Relaxed structures: TbB2

The outermost plane of Tb on both faces of a (11-20) film of TbB2 was replaced by Sc, Lu or Hf. The film has 15 atoms in its cell. They relaxed, at the in-plane lattice that an earlier step gave it.

A (11-20) film of TbB2, about 8 Å thick, spin-polarized, relaxed in PBEsol:
15
Lattice="3.8157 0 0 0 5.5733 0 0 0 19.4359" pbc="T T F"
Tb 0 2.787 6.344
B 1.908 0.813 6.742
B 1.908 4.76 6.742
Tb 0 0 8.133
B 1.908 1.896 8.096
B 1.908 3.677 8.096
B 1.908 0.934 9.718
Tb 0 2.787 9.718
B 1.908 4.639 9.718
Tb 0 0 11.303
B 1.908 1.896 11.34
B 1.908 3.677 11.34
B 1.908 0.813 12.694
B 1.908 4.76 12.694
Tb 0 2.787 13.092

A (11-20) film of TbB2, about 8 Å thick, with Sc for the outermost Tb, spin-polarized, relaxed in PBEsol:
15
Lattice="3.8157 0 0 0 5.5733 0 0 0 19.7476" pbc="T T F"
Sc 0 2.787 6.732
B 1.908 0.813 6.893
B 1.908 4.761 6.893
B 1.908 1.893 8.243
B 1.908 3.68 8.243
Tb 0 0 8.275
B 1.908 0.933 9.874
Tb 0 2.787 9.874
B 1.908 4.64 9.874
Tb 0 0 11.473
B 1.908 1.893 11.505
B 1.908 3.68 11.505
B 1.908 0.813 12.855
B 1.908 4.761 12.855
Sc 0 2.787 13.016

A (11-20) film of TbB2, about 8 Å thick, with Lu for the outermost Tb, spin-polarized, relaxed in PBEsol:
15
Lattice="3.8157 0 0 0 5.5733 0 0 0 19.7476" pbc="T T F"
Lu 0 2.787 6.591
B 1.908 0.815 6.876
B 1.908 4.758 6.876
Tb 0 0 8.28
B 1.908 1.889 8.252
B 1.908 3.684 8.252
B 1.908 0.934 9.874
Tb 0 2.787 9.874
B 1.908 4.64 9.874
Tb 0 0 11.468
B 1.908 1.889 11.496
B 1.908 3.684 11.496
B 1.908 0.815 12.871
B 1.908 4.758 12.871
Lu 0 2.787 13.157
